Relaxed structures: ZnS

In ZnS, one S atom in 18 was replaced by P or As. All runs used one cell of 36 atoms, in which the atoms and the lattice relaxed.

P substituting for S in ZnS (P63mc), 1 in 18, relaxed in PBE:
{"group": "R3m", "cell": {"a": 11.518, "c": 18.995}, "sites": [["P", "3a", 0, 0, 0.013], ["S", "3a", 0, 0, 0.3471], ["S", "3a", 0, 0, 0.6796], ["S", "9b", 0.2216, 0.4432, 0.8481], ["S", "9b", 0.2221, 0.4442, 0.1801], ["S", "9b", 0.2222, 0.4444, 0.5124], ["S", "18c", 0.0003, 0.3339, 0.347], ["Zn", "3a", 0, 0, 0.2224], ["Zn", "3a", 0, 0, 0.555], ["Zn", "3a", 0, 0, 0.8915], ["Zn", "9b", 0.2182, 0.1091, 0.0567], ["Zn", "9b", 0.222, 0.4439, 0.0554], ["Zn", "9b", 0.2222, 0.1111, 0.7221], ["Zn", "18c", 0.0012, 0.3337, 0.5559]]}

As substituting for S in ZnS (P63mc), 1 in 18, relaxed in PBE:
{"group": "R3m", "cell": {"a": 11.54, "c": 19.061}, "sites": [["As", "3a", 0, 0, 0.0123], ["S", "3a", 0, 0, 0.3472], ["S", "3a", 0, 0, 0.6793], ["S", "9b", 0.2212, 0.4425, 0.8493], ["S", "9b", 0.2216, 0.4431, 0.5113], ["S", "9b", 0.2221, 0.4441, 0.1801], ["S", "18c", 0.0005, 0.3336, 0.3468], ["Zn", "3a", 0, 0, 0.2224], ["Zn", "3a", 0, 0, 0.5549], ["Zn", "3a", 0, 0, 0.8871], ["Zn", "9b", 0.2205, 0.4409, 0.7256], ["Zn", "9b", 0.2221, 0.4442, 0.3881], ["Zn", "9b", 0.2221, 0.4443, 0.0556], ["Zn", "18c", 0.0019, 0.3335, 0.5559]]}
